Relaxed structures: Mn3SnC

In Mn3SnC, every C atom was replaced by O, P or As. Each began in the structure of Mn3SnC, and the atoms and the lattice relaxed within its symmetry.

Mn3SnO (R-3m), held on the lattice of Mn3SnC, spin-polarized, relaxed in PBE:
{"group": "R-3m", "cell": {"a": 5.442, "c": 7.073}, "sites": [["Mn", "9e", 0, 0.5, 0], ["O", "3b", 0, 0, 0.5], ["Sn", "3a", 0, 0, 0]]}
